Relaxed structures: PtAl2

In PtAl2, one Pt atom in 8 was replaced by Mg, Si or Cr. All runs used one cell of 24 atoms, in which the atoms and the lattice relaxed.

Mg substituting for Pt in PtAl2 (Fm-3m), 1 in 8, relaxed in r2SCAN:
{"group": "Fm-3m", "cell": {"a": 11.932}, "sites": [["Al", "32f", 0.1234, 0.1234, 0.3766], ["Al", "32f", 0.1354, 0.1354, 0.1354], ["Mg", "4a", 0, 0, 0], ["Pt", "4b", 0, 0, 0.5], ["Pt", "24d", 0, 0.25, 0.25]]}

Mg substituting for Pt in PtAl2 (Fm-3m), 1 in 8, relaxed in PBEsol:
{"group": "Fm-3m", "cell": {"a": 11.913}, "sites": [["Al", "32f", 0.1234, 0.1234, 0.3766], ["Al", "32f", 0.135, 0.135, 0.135], ["Mg", "4a", 0, 0, 0], ["Pt", "4b", 0, 0, 0.5], ["Pt", "24d", 0, 0.25, 0.25]]}

Si substituting for Pt in PtAl2 (Fm-3m), 1 in 8, relaxed in r2SCAN:
{"group": "Fm-3m", "cell": {"a": 11.813}, "sites": [["Al", "32f", 0.1241, 0.1241, 0.3759], ["Al", "32f", 0.1276, 0.1276, 0.1276], ["Pt", "4b", 0, 0, 0.5], ["Pt", "24d", 0, 0.25, 0.25], ["Si", "4a", 0, 0, 0]]}

Si substituting for Pt in PtAl2 (Fm-3m), 1 in 8, relaxed in PBEsol:
{"group": "Fm-3m", "cell": {"a": 11.799}, "sites": [["Al", "32f", 0.1242, 0.1242, 0.3758], ["Al", "32f", 0.1276, 0.1276, 0.1276], ["Pt", "4b", 0, 0, 0.5], ["Pt", "24d", 0, 0.25, 0.25], ["Si", "4a", 0, 0, 0]]}

Cr substituting for Pt in PtAl2 (Fm-3m), 1 in 8, spin-polarized, relaxed in r2SCAN:
{"group": "Fm-3m", "cell": {"a": 11.873}, "sites": [["Al", "32f", 0.124, 0.124, 0.376], ["Al", "32f", 0.1301, 0.1301, 0.1301], ["Cr", "4a", 0, 0, 0], ["Pt", "4b", 0, 0, 0.5], ["Pt", "24d", 0, 0.25, 0.25]]}

Cr substituting for Pt in PtAl2 (Fm-3m), 1 in 8, spin-polarized, relaxed in PBEsol:
{"group": "Fm-3m", "cell": {"a": 11.798}, "sites": [["Al", "32f", 0.1242, 0.1242, 0.1242], ["Al", "32f", 0.125, 0.125, 0.375], ["Cr", "4a", 0, 0, 0], ["Pt", "4b", 0, 0, 0.5], ["Pt", "24d", 0, 0.25, 0.25]]}
